Relaxed structures: WMoO6

Hydrostatic pressure was applied to WMoO6. The atoms and the lattice relaxed at each pressure.

WMoO6 (P4/mmm), unstable to distortion according to a learned potential, relaxed in AM05+U (VASP):
{"group": "P4/mmm", "cell": {"a": 3.798, "c": 7.593}, "sites": [["Mo", "1b", 0, 0, 0.5], ["O", "2e", 0, 0.5, 0.5], ["O", "2f", 0, 0.5, 0], ["O", "2g", 0, 0, 0.2509], ["W", "1a", 0, 0, 0]]}

WMoO6 (P4/mmm), unstable to distortion according to a learned potential, relaxed in vdW-DF-cx (SIESTA):
{"group": "P4/mmm", "cell": {"a": 3.816, "c": 7.632}, "sites": [["Mo", "1b", 0, 0, 0.5], ["O", "2e", 0, 0.5, 0.5], ["O", "2f", 0, 0.5, 0], ["O", "2g", 0, 0, 0.2501], ["W", "1a", 0, 0, 0]]}

WMoO6 (P4/mmm), at 4 GPa, relaxed in r2SCAN (VASP):
{"group": "P4/mmm", "cell": {"a": 3.781, "c": 7.561}, "sites": [["Mo", "1b", 0, 0, 0.5], ["O", "2e", 0, 0.5, 0.5], ["O", "2f", 0, 0.5, 0], ["O", "2g", 0, 0, 0.2507], ["W", "1a", 0, 0, 0]]}

WMoO6 (P4/mmm), at 4 GPa, relaxed in AM05+U (VASP):
{"group": "P4/mmm", "cell": {"a": 3.777, "c": 7.55}, "sites": [["Mo", "1b", 0, 0, 0.5], ["O", "2e", 0, 0.5, 0.5], ["O", "2f", 0, 0.5, 0], ["O", "2g", 0, 0, 0.2511], ["W", "1a", 0, 0, 0]]}

WMoO6 (P4/mmm), at 4 GPa, relaxed in vdW-DF-cx (SIESTA):
{"group": "P4/mmm", "cell": {"a": 3.795, "c": 7.591}, "sites": [["Mo", "1b", 0, 0, 0.5], ["O", "2e", 0, 0.5, 0.5], ["O", "2f", 0, 0.5, 0], ["O", "2g", 0, 0, 0.2502], ["W", "1a", 0, 0, 0]]}

WMoO6 (P4/mmm), at 8 GPa, relaxed in r2SCAN (VASP):
{"group": "P4/mmm", "cell": {"a": 3.762, "c": 7.524}, "sites": [["Mo", "1b", 0, 0, 0.5], ["O", "2e", 0, 0.5, 0.5], ["O", "2f", 0, 0.5, 0], ["O", "2g", 0, 0, 0.2507], ["W", "1a", 0, 0, 0]]}

WMoO6 (P4/mmm), at 8 GPa, relaxed in AM05+U (VASP):
{"group": "P4/mmm", "cell": {"a": 3.757, "c": 7.51}, "sites": [["Mo", "1b", 0, 0, 0.5], ["O", "2e", 0, 0.5, 0.5], ["O", "2f", 0, 0.5, 0], ["O", "2g", 0, 0, 0.2512], ["W", "1a", 0, 0, 0]]}

WMoO6 (P4/mmm), at 8 GPa, relaxed in vdW-DF-cx (SIESTA):
{"group": "P4/mmm", "cell": {"a": 3.775, "c": 7.551}, "sites": [["Mo", "1b", 0, 0, 0.5], ["O", "2e", 0, 0.5, 0.5], ["O", "2f", 0, 0.5, 0], ["O", "2g", 0, 0, 0.2503], ["W", "1a", 0, 0, 0]]}

WMoO6 (P4/mmm), at 16 GPa, relaxed in r2SCAN (VASP):
{"group": "P4/mmm", "cell": {"a": 3.728, "c": 7.456}, "sites": [["Mo", "1b", 0, 0, 0.5], ["O", "2e", 0, 0.5, 0.5], ["O", "2f", 0, 0.5, 0], ["O", "2g", 0, 0, 0.2509], ["W", "1a", 0, 0, 0]]}

WMoO6 (P4/mmm), at 16 GPa, relaxed in PBEsol (Quantum ESPRESSO):
{"group": "P4/mmm", "cell": {"a": 3.724, "c": 7.447}, "sites": [["Mo", "1b", 0, 0, 0.5], ["O", "2e", 0, 0.5, 0.5], ["O", "2f", 0, 0.5, 0], ["O", "2g", 0, 0, 0.251], ["W", "1a", 0, 0, 0]]}

WMoO6 (P4/mmm), at 16 GPa, relaxed in AM05+U (VASP):
{"group": "P4/mmm", "cell": {"a": 3.721, "c": 7.439}, "sites": [["Mo", "1b", 0, 0, 0.5], ["O", "2e", 0, 0.5, 0.5], ["O", "2f", 0, 0.5, 0], ["O", "2g", 0, 0, 0.2515], ["W", "1a", 0, 0, 0]]}

WMoO6 (P4/mmm), at 16 GPa, relaxed in vdW-DF-cx (SIESTA):
{"group": "P4/mmm", "cell": {"a": 3.739, "c": 7.479}, "sites": [["Mo", "1b", 0, 0, 0.5], ["O", "2e", 0, 0.5, 0.5], ["O", "2f", 0, 0.5, 0], ["O", "2g", 0, 0, 0.2505], ["W", "1a", 0, 0, 0]]}
